MgRh2In (Cmcm)

MgRh2In was modelled from Rh3In (P63/mmc) by replacing 33.3% of the Rh by Mg in an ordered pattern.

Method
VASP relaxed the cell in r2SCAN, with PBE PAW potentials (Mg, Rh_pv, In_d), a 450 eV cutoff, Gaussian smearing of 0.1 eV. A copy was also relaxed with PBEsol (GPAW), the machine-learned potential SevenNet-0 and AM05 (VASP).

Computing times, on virtual CPUs of a shared Intel Xeon server
Method | k-points | One run
r2SCAN (VASP) | 8×8×8 | not given
r2SCAN (GPAW) | 8×8×8 | 5.9 min on 8 CPUs
PBEsol (GPAW) | 8×8×8 | 2.5 min on 8 CPUs
AM05 (VASP) | 8×8×8 | not given
SCAN+rVV10 (VASP) | 8×8×8 | not given
SevenNet-0 | n/a | under 1 s on 1 CPU
One run is the wall time to compute the 8-atom cell from scratch, at fixed geometry with those k-points, plus any analysis of its bands, orbitals and charges, which differs between methods.

The cell's proportions changed by 22% as it relaxed. The density of states is a broadened average over interpolated bands, and can be 20% or more from the value at the Fermi level itself.

Properties
Formation energy (eV/atom): r2SCAN gives −0.591, PBEsol gives −0.520, SevenNet-0 gives −0.549, AM05 gives −0.487
Volume per atom (Å³): r2SCAN gives 15.63, PBEsol gives 15.49, SevenNet-0 gives 16.19, AM05 gives 15.40
Bulk modulus (GPa): SevenNet-0 gives 142
Density of states within 0.4 eV of E_F (states/eV per atom): r2SCAN gives 0.33, PBEsol gives 0.37, AM05 gives 0.37

It has no band gap in r2SCAN, and the states at the Fermi level are mainly Rh d.

Stability
At 0 K, SevenNet-0 finds no imaginary vibration in a supercell of 64 atoms.

Structure
Orthorhombic, Cmcm (No. 63), with a = 6.280 Å, b = 8.908 Å, c = 4.470 Å
Rh 8g (0.249, 0.378, 1/4)
Mg 4c (0, 0.123, 1/4)
In 4c (0, 0.632, 1/4)